BaAu4Sb2 (R-3m)

This crystal was built from BaAu4As2 (R-3m; itself made from SrCu4As2 by substitution) by replacing As by Sb.

We optimised the atoms and lattice with plane-wave PBE in VASP, keeping the symmetry. For comparison we relaxed it with the machine-learned potential MACE-MPA-0.

Computing times, on virtual CPUs of a shared server
Method | k-points | One run
PBE (VASP) | 9×9×9 | 4.5 min on 1 CPU
revTPSS (VASP) | 9×9×9 | 4.8 min on 4 CPUs
MACE-MPA-0 | n/a | under 1 s on 1 CPU
One run is the wall time to compute the 7-atom cell from scratch, at fixed geometry with those k-points, plus any analysis of its bands, orbitals and charges, which differs between methods.

A machine-learned potential finds that this structure, once disturbed, distorts and gains at least 20 meV per atom. The density of states is a broadened average over interpolated bands, and can be 20% or more from the value at the Fermi level itself.

The crystal is trigonal, R-3m (No. 166, hexagonal axes), with a = 4.789 Å, c = 26.874 Å. Its sites are Sb 6c (0, 0, 0.2454); Ba 3a (0, 0, 0); Au 6c (0, 0, 0.4210), 6c (0, 0, 0.1426).

At 0 K, MACE-MPA-0 finds almost no stiffness against one strain.

Property | Method and value
Formation energy (eV/atom) | PBE gives −0.359, MACE-MPA-0 gives −0.349
Volume per atom (Å³) | PBE gives 25.41, MACE-MPA-0 gives 25.71
Density of states at E_F (states/eV per atom) | PBE gives 0.26

It has no band gap in PBE.